Al6CuNi5 (Immm)

Al6CuNi5 was built from AlCu (P6/mmm) by replacing 83.3% of the Cu by Ni in an ordered pattern.

How was it computed?
We optimised the atoms and lattice with plane-wave PBEsol in our DFT code, keeping the symmetry. For comparison we relaxed it with the machine-learned potential SevenNet-0 and BEEF-vdW (VASP).

Computing times, on virtual CPUs of a shared AMD EPYC server
Method | k-points | One run
PBEsol (our DFT code) | 7×7×7 | 66 s on 1 CPU
BEEF-vdW (VASP) | 7×7×7 | not given
r2SCAN (our DFT code) | 7×7×7 | 60 s on 1 CPU
SevenNet-0 | n/a | under 1 s on 1 CPU
One run is the wall time to compute the 12-atom cell from scratch, at fixed geometry with those k-points, plus any analysis of its bands, orbitals and charges, which differs between methods.

The properties listed below are for a state with no moment on Ni. BEEF-vdW is a GGA with nonlocal correlation for dispersion forces, fitted with surface chemistry in mind. The density of states is a broadened average over interpolated bands, and can be 20% or more from the value at the Fermi level itself.

Where are the atoms?
The crystal is orthorhombic (Immm). Its primitive cell in POSCAR format:
Al6CuNi5
1.0
4.2775 -2.4696 0
-4.2406 -2.4057 -4.0053
4.2406 2.4057 -4.0053
Al Ni Cu
6 5 1
Direct
0 0 0
0 0.5 0.5
0.3273 0.5808 0.9263
0.3273 0.0737 0.4192
0.6727 0.4192 0.0737
0.6727 0.9263 0.5808
0.9976 0.7488 0.2512
0.0024 0.2512 0.7488
0.5001 0.7488 0.2512
0.4999 0.2512 0.7488
0.5 0 0
0.5 0.5 0.5

What does the calculation predict?
Property | PBEsol | SevenNet-0 | BEEF-vdW
Formation energy (eV/atom) | −0.465 | −0.474 | −0.418
Volume per atom (Å³) | 13.86 | 14.30 | 14.48
Bulk modulus (GPa) | 140 | 123 | n/a
Density of states within 0.4 eV of E_F (states/eV per atom) | 0.42 | n/a | 0.44
Shear modulus (GPa) | 77 | 47 | n/a
Debye temperature from elasticity (K) | 533 | 420 | n/a

It has no band gap in PBEsol. The force field EAM disagrees on the volume per atom, giving 16.38 Å³.

What is known of its stability?
At 0 K, PBEsol finds no imaginary vibration at the zone centre. Its PBEsol energy of mixing from AlCu and AlNi in the P6/mmm structure is −4 meV/atom.